Relaxed structures: Ba2AlNbO6

A uniaxial stress strained Ba2AlNbO6 along [111]. Positive strain is tensile. The atoms and the rest of the lattice relaxed, so that the only stress is the imposed one.

Ba2AlNbO6 (Fm-3m), relaxed in rMS-RPBEl (VASP):
{"group": "Fm-3m", "cell": {"a": 8.028}, "sites": [["Al", "4a", 0, 0, 0], ["Ba", "8c", 0.25, 0.25, 0.25], ["Nb", "4b", 0, 0, 0.5], ["O", "24e", 0, 0, 0.2482]]}

Ba2AlNbO6 (Fm-3m), -2.4% uniaxial strain along [111], relaxed in r2SCAN (our DFT code):
{"group": "R-3m", "cell": {"a": 5.667, "c": 13.483}, "sites": [["Al", "3a", 0, 0, 0], ["Ba", "6c", 0, 0, 0.2491], ["Nb", "3b", 0, 0, 0.5], ["O", "18h", 0.0034, 0.5017, 0.7489]]}

Ba2AlNbO6 (Fm-3m), -2.4% uniaxial strain along [111], relaxed in PBEsol (our DFT code):
{"group": "R-3m", "cell": {"a": 5.64, "c": 13.415}, "sites": [["Al", "3a", 0, 0, 0], ["Ba", "6c", 0, 0, 0.2491], ["Nb", "3b", 0, 0, 0.5], ["O", "18h", 0.0034, 0.5017, 0.7489]]}

Ba2AlNbO6 (Fm-3m), -2.4% uniaxial strain along [111], relaxed in rMS-RPBEl (VASP):
{"group": "R-3m", "cell": {"a": 5.703, "c": 13.571}, "sites": [["Al", "3a", 0, 0, 0], ["Ba", "6c", 0, 0, 0.2492], ["Nb", "3b", 0, 0, 0.5], ["O", "18h", 0.0025, 0.5013, 0.7491]]}

Ba2AlNbO6 (Fm-3m), -1.2% uniaxial strain along [111], relaxed in r2SCAN (our DFT code):
{"group": "R-3m", "cell": {"a": 5.653, "c": 13.649}, "sites": [["Al", "3a", 0, 0, 0], ["Ba", "6c", 0, 0, 0.2496], ["Nb", "3b", 0, 0, 0.5], ["O", "18h", 0.0033, 0.5017, 0.749]]}

Ba2AlNbO6 (Fm-3m), -1.2% uniaxial strain along [111], relaxed in PBEsol (our DFT code):
{"group": "R-3m", "cell": {"a": 5.625, "c": 13.58}, "sites": [["Al", "3a", 0, 0, 0], ["Ba", "6c", 0, 0, 0.2495], ["Nb", "3b", 0, 0, 0.5], ["O", "18h", 0.0034, 0.5017, 0.749]]}

Ba2AlNbO6 (Fm-3m), -1.2% uniaxial strain along [111], relaxed in rMS-RPBEl (VASP):
{"group": "R-3m", "cell": {"a": 5.689, "c": 13.738}, "sites": [["Al", "3a", 0, 0, 0], ["Ba", "6c", 0, 0, 0.2496], ["Nb", "3b", 0, 0, 0.5], ["O", "18h", 0.0025, 0.5012, 0.7492]]}

Ba2AlNbO6 (Fm-3m), +1.2% uniaxial strain along [111], relaxed in r2SCAN (our DFT code):
{"group": "R-3m", "cell": {"a": 5.627, "c": 13.98}, "sites": [["Al", "3a", 0, 0, 0], ["Ba", "6c", 0, 0, 0.2504], ["Nb", "3b", 0, 0, 0.5], ["O", "18h", 0.0031, 0.5016, 0.7493]]}

Ba2AlNbO6 (Fm-3m), +1.2% uniaxial strain along [111], relaxed in PBEsol (our DFT code):
{"group": "R-3m", "cell": {"a": 5.598, "c": 13.91}, "sites": [["Al", "3a", 0, 0, 0], ["Ba", "6c", 0, 0, 0.2505], ["Nb", "3b", 0, 0, 0.5], ["O", "18h", 0.0032, 0.5016, 0.7493]]}

Ba2AlNbO6 (Fm-3m), +1.2% uniaxial strain along [111], relaxed in rMS-RPBEl (VASP):
{"group": "R-3m", "cell": {"a": 5.664, "c": 14.071}, "sites": [["Al", "3a", 0, 0, 0], ["Ba", "6c", 0, 0, 0.2504], ["Nb", "3b", 0, 0, 0.5], ["O", "18h", 0.0023, 0.5011, 0.7496]]}

Ba2AlNbO6 (Fm-3m), +2.4% uniaxial strain along [111], relaxed in r2SCAN (our DFT code):
{"group": "R-3m", "cell": {"a": 5.615, "c": 14.146}, "sites": [["Al", "3a", 0, 0, 0], ["Ba", "6c", 0, 0, 0.2509], ["Nb", "3b", 0, 0, 0.5], ["O", "18h", 0.003, 0.5015, 0.7495]]}

Ba2AlNbO6 (Fm-3m), +2.4% uniaxial strain along [111], relaxed in PBEsol (our DFT code):
{"group": "R-3m", "cell": {"a": 5.585, "c": 14.075}, "sites": [["Al", "3a", 0, 0, 0], ["Ba", "6c", 0, 0, 0.2509], ["Nb", "3b", 0, 0, 0.5], ["O", "18h", 0.0032, 0.5016, 0.7495]]}

Ba2AlNbO6 (Fm-3m), +2.4% uniaxial strain along [111], relaxed in rMS-RPBEl (VASP):
{"group": "R-3m", "cell": {"a": 5.653, "c": 14.238}, "sites": [["Al", "3a", 0, 0, 0], ["Ba", "6c", 0, 0, 0.2509], ["Nb", "3b", 0, 0, 0.5], ["O", "18h", 0.0022, 0.5011, 0.7497]]}

Ba2AlNbO6 (Fm-3m), +2.4% uniaxial strain along [111], other dimensions held, relaxed in r2SCAN (our DFT code):
{"group": "R-3m", "cell": {"a": 5.64, "c": 14.146}, "sites": [["Al", "3a", 0, 0, 0], ["Ba", "6c", 0, 0, 0.2507], ["Nb", "3b", 0, 0, 0.5], ["O", "18h", 0.0027, 0.5013, 0.7496]]}

Ba2AlNbO6 (Fm-3m), +2.4% uniaxial strain along [111], other dimensions held, relaxed in PBEsol (our DFT code):
{"group": "R-3m", "cell": {"a": 5.611, "c": 14.075}, "sites": [["Al", "3a", 0, 0, 0], ["Ba", "6c", 0, 0, 0.2508], ["Nb", "3b", 0, 0, 0.5], ["O", "18h", 0.0028, 0.5014, 0.7496]]}

Ba2AlNbO6 (Fm-3m), +2.4% uniaxial strain along [111], other dimensions held, relaxed in rMS-RPBEl (VASP):
{"group": "R-3m", "cell": {"a": 5.676, "c": 14.238}, "sites": [["Al", "3a", 0, 0, 0], ["Ba", "6c", 0, 0, 0.2507], ["Nb", "3b", 0, 0, 0.5], ["O", "18h", 0.0018, 0.5009, 0.7498]]}
